Sm3Fe2GeSi2 (Cmcm)

The starting structure is that of Sc3Co2Ge3 (Cmcm), with Sc replaced by Sm, Co replaced by Fe, and the Ge on one of its sites replaced by Si.

Method
VASP relaxed the atoms and the lattice in PBE, with PBE PAW potentials (Si, Fe_pv, Ge_d, Sm_3), a 520 eV cutoff, Gaussian smearing of 0.1 eV and 7×7×2 k-points along the computed cell's own vectors. The spins are collinear and spin–orbit coupling is left out, so no moment has an orbital part. An atom's moment is the part within a sphere round it, so the atoms' moments needn't add up to the cell's. In a test, such moments on V to Ni lay typically 0.2 to 0.4 μB from measured ordered moments. In a test, a search of spin orders like the one below ended with antiparallel spins for three in four known antiferromagnets, and with parallel ones for seven in eight ferromagnets.

Computing times, on virtual CPUs of a shared server
Method | k-points | Work | Runs | Total CPU time
PBE (VASP) | 7×7×2 | 1 cell of 16 atoms, relaxed | 8 | 7.4 h
A total includes any relaxation, mostly from another method's geometry, and further runs for band edges, spin states, other properties or references, whose cells and meshes can differ.

The 4f electrons of Sm are frozen in the core, as in Sm³⁺, so no computed moment includes theirs. By Hund's rules the free ion has 0.71 μB, from spin and orbit together, and a crystal's field can lower that. The PBE formation energy is against the pure elements, each relaxed by the same method, and has no fitted corrections. In a test on known compounds, such values lay typically 0.05 eV per atom from measured enthalpies, and over 0.18 in one case of ten. It doesn't show whether the crystal is stable against other compounds.

Results
Property | Method and value
Net spin moment of the 16-atom cell, without the 4f electrons of Sm | PBE gives 0.00 μB
Formation energy | PBE gives −0.605 eV/atom
Volume | PBE gives 19.81 Å³ per atom

In PBE the state given has antiparallel spins that cancel, and no gap or one of under 0.1 eV. Its spins started with sizes of 3 μB on Fe. The crystal was first relaxed from a start with parallel spins, and two other patterns of signs were then tried at that geometry. The lower lay 11 meV per atom of Fe below the first state, so it was relaxed in its turn and is the one given. The first had no atom with a moment of 0.1 μB or more, with a net moment of 0.00 μB for this cell. An order that wasn't tried may lie lower. The relaxation kept the symmetry of the atoms and their starting spins. Any distortions of under 0.02 Å were then averaged out.

Structure
The crystal is orthorhombic (Cmcm). Its 16-atom cell in JSON:
{"lattice_angstrom": [[2.0713, -5.4534, 0.0], [2.0713, 5.4534, 0.0], [0.0, 0.0, 14.0276]], "species": ["Si", "Si", "Si", "Si", "Fe", "Fe", "Fe", "Fe", "Ge", "Ge", "Sm", "Sm", "Sm", "Sm", "Sm", "Sm"], "fractional": [[0.8704, 0.1296, 0.4595], [0.1296, 0.8704, 0.5405], [0.1296, 0.8704, 0.9595], [0.8704, 0.1296, 0.0405], [0.2836, 0.7164, 0.4235], [0.7164, 0.2836, 0.5765], [0.7164, 0.2836, 0.9235], [0.2836, 0.7164, 0.0765], [0.1722, 0.8278, 0.25], [0.8278, 0.1722, 0.75], [0.578, 0.422, 0.3893], [0.422, 0.578, 0.6107], [0.422, 0.578, 0.8893], [0.578, 0.422, 0.1107], [0.8638, 0.1362, 0.25], [0.1362, 0.8638, 0.75]]}

Spin moments in μB, without the 4f electrons of Sm, in the same order of atoms:
PBE: 0.00 0.00 0.00 0.00 1.29 −1.29 1.29 −1.29 0.00 0.00 −0.02 0.02 −0.02 0.02 0.00 0.00